CrCo2PdN (P4/mmm)

This crystal was derived from FeCo2PdN (P4/mmm) by replacing Fe by Cr.

Method
r2SCAN: meta-GGA DFT (VASP), gave the structure
PBEsol: plane-wave DFT (VASP), relaxed for itself
PET-OMat-S: machine-learned potential, relaxed for itself

Computing times, on virtual CPUs of a shared Intel Xeon server
Method | k-points | One run
r2SCAN (VASP) | 10×10×9 | not given
r2SCAN (GPAW) | 10×10×9 | 11 min on 8 CPUs
PBEsol (VASP) | 10×10×9 | not given
MGGAC (VASP) | 10×10×9 | not given
PET-OMat-S | n/a | under 1 s on 1 CPU
PBEsol+DMFT (w2dynamics) | 16×16×16 | not given
One run is the wall time to compute the 5-atom cell from scratch, at fixed geometry with those k-points, plus any analysis of its bands, orbitals and charges, which differs between methods. DMFT's k-points and times are for primitive cells, which can have fewer atoms, and one run covers its bands and all the iterations of its loop.

r2SCAN tends to overstate a metal's moments. Bulk CrCo2PdN was computed with parallel spins. At its relaxed geometry under PBEsol, one antiparallel start ends about 35 meV per magnetic atom higher, and no other order was tried. That test may not hold for r2SCAN, which finds much larger moments.

Properties
Formation energy (eV/atom): r2SCAN gives −0.122, PBEsol gives −0.143, PET-OMat-S gives −0.107
Spin moment per atom (μB): r2SCAN gives 1.26, PBEsol gives 0.85
Volume per atom (Å³): r2SCAN gives 11.33, PBEsol gives 10.67, PET-OMat-S gives 11.06
Bulk modulus (GPa): PET-OMat-S gives 170

It has no band gap in r2SCAN, and the states at the Fermi level are mainly Co d and Cr d. The hybrid HSE06 in the program VASP has no result, as it failed a test of convergence. Dynamical mean-field theory (PBEsol+DMFT in w2dynamics; U = 8.1 eV and J = 0.88 eV on Co d; U = 5.7 eV and J = 0.7 eV on Cr d; U = 5.2 eV and J = 0.7 eV on Pd d; a static U of 6 eV on N p) describes the paramagnet at 600 K. Such results depend on U and J, and some true Mott insulators stay metals. The paramagnet is a bad metal, in which d electrons of Cr scatter too strongly to form quasiparticles, so it has no mass enhancement. It has unscreened d moments of up to 3.1 μB.

Stability
At 0 K, PET-OMat-S finds no imaginary vibration in a supercell of 40 atoms.

Structure
data_CrCo2PdN
_symmetry_space_group_name_H-M 'P4/mmm'
_symmetry_Int_Tables_number 123
_cell_length_a 3.797
_cell_length_b 3.797
_cell_length_c 3.927
_cell_angle_alpha 90
_cell_angle_beta 90
_cell_angle_gamma 90
loop_
_atom_site_label
_atom_site_fract_x
_atom_site_fract_y
_atom_site_fract_z
N1 0 0 0.5
Cr1 0 0 0
Co1 0 0.5 0.5
Pd1 0.5 0.5 0